Relaxed structures: PtSSe

One point defect at a time was put into PtSSe: S vacancy (site 4 of 4); Pt vacancy (site 3 of 4). The perfect cell has 36 atoms. Its lattice was held, and the atoms relaxed.

PtSSe (P3m1), relaxed in PBE+D3(BJ):
{"group": "P3m1", "cell": {"a": 3.675, "c": 18.968}, "sites": [["Pt", "1c", "2/3", "1/3", 0.0028], ["Pt", "1c", "2/3", "1/3", 0.2393], ["Pt", "1c", "2/3", "1/3", 0.5043], ["Pt", "1c", "2/3", "1/3", 0.7536], ["S", "1a", 0, 0, 0.1769], ["S", "1a", 0, 0, 0.9416], ["S", "1b", "1/3", "2/3", 0.0641], ["S", "1b", "1/3", "2/3", 0.5668], ["Se", "1a", 0, 0, 0.435], ["Se", "1a", 0, 0, 0.6836], ["Se", "1b", "1/3", "2/3", 0.3084], ["Se", "1b", "1/3", "2/3", 0.8236]]}

PtSSe (P3m1), relaxed in r2SCAN+rVV10 (doubtful: it relaxed to a cell whose proportions differ from the given one's by over 8%):
{"group": "P3m1", "cell": {"a": 3.635, "c": 20.951}, "sites": [["Pt", "1c", "2/3", "1/3", 0.2454], ["Pt", "1c", "2/3", "1/3", 0.4948], ["Pt", "1c", "2/3", "1/3", 0.7643], ["Pt", "1c", "2/3", "1/3", 0.9955], ["S", "1a", 0, 0, 0.0521], ["S", "1a", 0, 0, 0.8216], ["S", "1b", "1/3", "2/3", 0.4373], ["S", "1b", "1/3", "2/3", 0.9392], ["Se", "1a", 0, 0, 0.3097], ["Se", "1a", 0, 0, 0.5585], ["Se", "1b", "1/3", "2/3", 0.181], ["Se", "1b", "1/3", "2/3", 0.7006]]}

A neutral S vacancy (site 4 of 4) in PtSSe (P3m1), 36-atom cell, relaxed in PBE+D3(BJ):
{"group": "P31m", "cell": {"a": 6.365, "c": 18.968}, "sites": [["Pt", "3c", 0, 0.329, 0.0038], ["Pt", "3c", 0, 0.3338, 0.5045], ["Pt", "3c", 0, 0.3345, 0.2377], ["Pt", "3c", 0, 0.3351, 0.7548], ["S", "1a", 0, 0, 0.1726], ["S", "2b", "1/3", "2/3", 0.1758], ["S", "2b", "1/3", "2/3", 0.9434], ["S", "3c", 0, 0.6668, 0.567], ["S", "3c", 0, 0.6841, 0.0619], ["Se", "1a", 0, 0, 0.435], ["Se", "1a", 0, 0, 0.6863], ["Se", "2b", "1/3", "2/3", 0.4352], ["Se", "2b", "1/3", "2/3", 0.6848], ["Se", "3c", 0, 0.6684, 0.3067], ["Se", "3c", 0, 0.6698, 0.8258]]}

A neutral Pt vacancy (site 3 of 4) in PtSSe (P3m1), 36-atom cell, relaxed in PBE+D3(BJ):
{"group": "P31m", "cell": {"a": 6.365, "c": 18.968}, "sites": [["Pt", "1a", 0, 0, 0.003], ["Pt", "1a", 0, 0, 0.2446], ["Pt", "1a", 0, 0, 0.7486], ["Pt", "2b", "1/3", "2/3", 0.0029], ["Pt", "2b", "1/3", "2/3", 0.2453], ["Pt", "2b", "1/3", "2/3", 0.5026], ["Pt", "2b", "1/3", "2/3", 0.7477], ["S", "3c", 0, 0.3333, 0.0645], ["S", "3c", 0, 0.3614, 0.5677], ["S", "3c", 0, 0.6668, 0.1834], ["S", "3c", 0, 0.6669, 0.9415], ["Se", "3c", 0, 0.3345, 0.8179], ["Se", "3c", 0, 0.3358, 0.3156], ["Se", "3c", 0, 0.6662, 0.6766], ["Se", "3c", 0, 0.672, 0.4336]]}

A neutral Pt vacancy (site 3 of 4) in PtSSe (P3m1), 36-atom cell, relaxed in r2SCAN+rVV10 (doubtful: it relaxed to a cell whose proportions differ from the given one's by over 8%):
{"group": "P31m", "cell": {"a": 6.297, "c": 20.951}, "sites": [["Pt", "1a", 0, 0, 0.0052], ["Pt", "1a", 0, 0, 0.2578], ["Pt", "1a", 0, 0, 0.7339], ["Pt", "2b", "1/3", "2/3", 0.0052], ["Pt", "2b", "1/3", "2/3", 0.2584], ["Pt", "2b", "1/3", "2/3", 0.5021], ["Pt", "2b", "1/3", "2/3", 0.7332], ["S", "3c", 0, 0.3334, 0.062], ["S", "3c", 0, 0.3604, 0.5616], ["S", "3c", 0, 0.6665, 0.2004], ["S", "3c", 0, 0.6668, 0.9483], ["Se", "3c", 0, 0.3347, 0.7987], ["Se", "3c", 0, 0.3347, 0.3219], ["Se", "3c", 0, 0.6665, 0.6691], ["Se", "3c", 0, 0.669, 0.4383]]}
